Relaxed structures: RbNdS2

Shear strain was applied to RbNdS2 between [0001] and [11-20]. The strain is the decrease of the right angle between them, in hundredths of a radian. Only the atoms relaxed in the strained cells.

RbNdS2 (R-3m), spin-polarized, relaxed in PBEsol (VASP):
{"group": "R-3m", "cell": {"a": 4.142, "c": 22.622}, "sites": [["Nd", "3b", 0, 0, 0.5], ["Rb", "3a", 0, 0, 0], ["S", "6c", 0, 0, 0.2317]]}

RbNdS2 (R-3m), +1.5% shear strain between [0001] and [11-20], spin-polarized, relaxed in PBEsol (VASP):
{"group": "P-1", "cell": {"a": 4.142, "b": 4.142, "c": 7.881, "alpha": 89.59, "beta": 75.19, "gamma": 60.0}, "sites": [["Nd", "1g", 0, 0.5, 0.5], ["Rb", "1a", 0, 0, 0], ["S", "2i", 0.4595, 0.7721, 0.3055]]}

RbNdS2 (R-3m), +4.5% shear strain between [0001] and [11-20], spin-polarized, relaxed in PBEsol (VASP):
{"group": "P-1", "cell": {"a": 4.142, "b": 4.142, "c": 7.823, "alpha": 88.76, "beta": 75.93, "gamma": 60.01}, "sites": [["Nd", "1g", 0, 0.5, 0.5], ["Rb", "1a", 0, 0, 0], ["S", "2i", 0.4526, 0.7796, 0.3058]]}
